Crystal record: HfZr2Rh (P4/mmm)

This crystal was modelled from HfZr2Pd (P4/mmm) by replacing Pd by Rh.

Structure relaxed by r2SCAN in our DFT code. Also run on that structure: RPA@r2SCAN (VASP). Relaxed separately: the hybrid HSE06 (our DFT code) and PBEsol (our DFT code).

Computing times, on virtual CPUs of a shared Intel Xeon server
Method | k-points | One run
r2SCAN (our DFT code) | 11×11×5 | 99 s on 1 CPU
PBEsol (our DFT code) | 11×11×5 | 3.2 min on 1 CPU
r2SCAN (our DFT code, second run) | 11×11×5 | 73 s on 1 CPU
HSE06 (our DFT code) | 9×9×4 | 2.7 min on 2 CPUs
HISS (our DFT code) | 9×9×4 | 2.5 min on 2 CPUs
RPA@r2SCAN (VASP) | n/a | not given
PBEsol+DMFT (w2dynamics) | 14×14×6 | not given
One run is the wall time to compute the 4-atom cell from scratch, at fixed geometry with those k-points, plus any analysis of its bands, orbitals and charges, which differs between methods. The RPA's time for a cell covers about twenty starts of its program, on the primitive cell and several k-meshes, which count as one run. DMFT's k-points and times are for primitive cells, which can have fewer atoms, and one run covers its bands and all the iterations of its loop.

The RPA's numerical error is about 5 meV per atom in a crystal with a clear gap and 15 in one without, or at times three times that, so it doesn't resolve smaller differences. HSE06 tends to make a metal's bands too wide and its moments too large, so a GGA is often nearer to measurement. The density of states is a broadened average over interpolated bands, and can be 20% or more from the value at the Fermi level itself.

The crystal is tetragonal (P4/mmm). Its primitive cell in fractional coordinates:
a, b, c = 3.304, 3.304, 7.336 Å; α, β, γ = 90°, 90°, 90°
Zr 0.5 0.5 0.2793
Zr 0.5 0.5 0.7207
Rh 0 0 0.5
Hf 0 0 0

Formation energy (eV/atom): r2SCAN gives −0.422, HSE06 gives −0.465, PBEsol gives −0.407, RPA@r2SCAN gives −0.395
Volume per atom (Å³): r2SCAN gives 20.02, HSE06 gives 20.00, PBEsol gives 19.37
Bulk modulus (GPa): HSE06 gives 129, PBEsol gives 132
Density of states at E_F (states/eV per atom): r2SCAN gives 1.02, HSE06 gives 0.80, PBEsol gives 1.04
Shear modulus (GPa): HSE06 gives 45, PBEsol gives 50
Debye temperature from elasticity (K): HSE06 gives 267, PBEsol gives 278
Highest phonon at Γ (cm⁻¹): r2SCAN gives 199, PBEsol gives 199

It has no band gap in r2SCAN. It has none in HSE06 or HISS either. The machine-learned potential SevenNet-0 disagrees on the shear modulus, giving 15 GPa. Dynamical mean-field theory (PBEsol+DMFT in w2dynamics; U = 4.5 eV and J = 0.67 eV on Rh d) describes the paramagnet at 600 K. Such results depend on U and J. The paramagnet is a Fermi liquid. It has a mass enhancement of 1.0 and no large unscreened d moment.

At 0 K, r2SCAN finds no imaginary vibration at the zone centre, though the machine-learned potential SevenNet-0 finds a vibration that is very soft or unstable.